Relaxed structures: In2Ga4PAs5

Biaxial strain was applied to In2Ga4PAs5 in the (001) plane. Positive strain is tensile. Indices refer to the conventional cell of the ordered crystal (Pm). The atoms and the rest of the lattice relaxed, so that the only stress is the imposed one.

In2Ga4PAs5 (Pm), +0.8% biaxial strain in the (001) plane, relaxed in PBE (VASP):
{"group": "Pm", "cell": {"a": 7.241, "b": 4.175, "c": 10.091, "beta": 90.07}, "sites": [["As", "1a", 0.3326, 0, 0.0652], ["As", "1a", 0.6822, 0, 0.4207], ["As", "1b", 0.1529, 0.5, 0.4158], ["As", "1b", 0.5152, 0.5, 0.7477], ["As", "1b", 0.831, 0.5, 0.0845], ["Ga", "1a", 0.6774, 0, 0.6698], ["Ga", "1a", 0.9929, 0, 0.9999], ["Ga", "1b", 0.5041, 0.5, 0.994], ["Ga", "1b", 0.8327, 0.5, 0.3328], ["In", "1a", 0.3373, 0, 0.3289], ["In", "1b", 0.1578, 0.5, 0.6781], ["P", "1a", 0.9839, 0, 0.7625]]}

In2Ga4PAs5 (Pm), +1.6% biaxial strain in the (001) plane, relaxed in PBE (VASP):
{"group": "Pm", "cell": {"a": 7.298, "b": 4.209, "c": 10.05, "beta": 90.08}, "sites": [["As", "1a", 0.3327, 0, 0.0648], ["As", "1a", 0.6822, 0, 0.42], ["As", "1b", 0.153, 0.5, 0.4151], ["As", "1b", 0.5151, 0.5, 0.7471], ["As", "1b", 0.831, 0.5, 0.0839], ["Ga", "1a", 0.6774, 0, 0.6702], ["Ga", "1a", 0.9931, 0, 0.0004], ["Ga", "1b", 0.5039, 0.5, 0.9946], ["Ga", "1b", 0.8329, 0.5, 0.3333], ["In", "1a", 0.337, 0, 0.3299], ["In", "1b", 0.1576, 0.5, 0.6787], ["P", "1a", 0.984, 0, 0.7618]]}

In2Ga4PAs5 (Pm), +2.4% biaxial strain in the (001) plane, relaxed in PBE (VASP):
{"group": "Pm", "cell": {"a": 7.356, "b": 4.242, "c": 10.016, "beta": 90.09}, "sites": [["As", "1a", 0.3328, 0, 0.0646], ["As", "1a", 0.6821, 0, 0.4195], ["As", "1b", 0.153, 0.5, 0.4146], ["As", "1b", 0.515, 0.5, 0.7466], ["As", "1b", 0.8311, 0.5, 0.0834], ["Ga", "1a", 0.6775, 0, 0.6706], ["Ga", "1a", 0.9933, 0, 0.0007], ["Ga", "1b", 0.5038, 0.5, 0.995], ["Ga", "1b", 0.833, 0.5, 0.3336], ["In", "1a", 0.3367, 0, 0.3308], ["In", "1b", 0.1575, 0.5, 0.6793], ["P", "1a", 0.9841, 0, 0.7613]]}

In2Ga4PAs5 (Pm), +2.4% biaxial strain in the (001) plane, other dimensions held, relaxed in PBE (VASP):
{"group": "Pm", "cell": {"a": 7.356, "b": 4.242, "c": 10.135, "beta": 90.1}, "sites": [["As", "1a", 0.3329, 0, 0.0654], ["As", "1a", 0.6819, 0, 0.4201], ["As", "1b", 0.153, 0.5, 0.4152], ["As", "1b", 0.5149, 0.5, 0.7475], ["As", "1b", 0.8313, 0.5, 0.0839], ["Ga", "1a", 0.6775, 0, 0.6703], ["Ga", "1a", 0.9934, 0, 0.9998], ["Ga", "1b", 0.504, 0.5, 0.9946], ["Ga", "1b", 0.833, 0.5, 0.3332], ["In", "1a", 0.3365, 0, 0.3301], ["In", "1b", 0.1574, 0.5, 0.6784], ["P", "1a", 0.9842, 0, 0.7616]]}
